Crystal record: W3OsS4 (P-1)

W3OsS4 was derived from Mo3FeS4 (P-1) by replacing Mo by W, then replacing Fe by Os.

Method
Our DFT code relaxed the cell in r2SCAN, with our DFT code's soft PAW datasets, plane waves to 500 eV, Gaussian smearing of 0.1 eV. A copy was also relaxed with PBEsol (our DFT code).

Computing times, on virtual CPUs of a shared AMD EPYC server
Method | k-points | One run
r2SCAN (our DFT code) | 5×5×5 | 1.7 min on 2 CPUs
r2SCAN (VASP) | 5×5×5 | not given
PBEsol (our DFT code) | 5×5×5 | 1.9 min on 1 CPU
r2SCAN+rVV10 (our DFT code) | 5×5×5 | 59 s on 2 CPUs
HSE12s (our DFT code) | 3×3×3 | 84 s on 2 CPUs
HSE06 (our DFT code) | 3×3×3 | 92 s on 2 CPUs
One run is the wall time to compute the 16-atom cell from scratch, at fixed geometry with those k-points, plus any analysis of its bands, orbitals and charges, which differs between methods.

The formation energy's elemental references include the S8 molecule.

Structure
The crystal is triclinic, P-1 (No. 2), with a = 6.356 Å, b = 6.409 Å, c = 6.498 Å, α = 97.8°, β = 100.2°, γ = 91.4°. Its sites are S 2i (0.126, 0.851, 0.293), 2i (0.727, 0.189, 0.151), 2i (0.387, 0.258, 0.667), 2i (0.242, 0.356, 0.145); Os 2i (0.406, 0.033, 0.178); W 2i (0.058, 0.216, 0.406), 2i (0.289, 0.588, 0.475), 2i (0.105, 0.461, 0.793). Os has 5 S at 2.30 to 2.52 Å.

Properties
Property | r2SCAN | PBEsol
Formation energy (eV/atom) | −0.245 | −0.277
Volume per atom (Å³) | 16.11 | 15.64
Bulk modulus (GPa) | n/a | 182
Shear modulus (GPa) | n/a | 87
Debye temperature from elasticity (K) | n/a | 365
Highest TO phonon at Γ (cm⁻¹) | n/a | 485

It has no band gap in r2SCAN. The machine-learned potential MACE-MPA-0 has no result, as it relaxes the crystal to another structure.

Stability
At 0 K, PBEsol finds no imaginary vibration at the zone centre.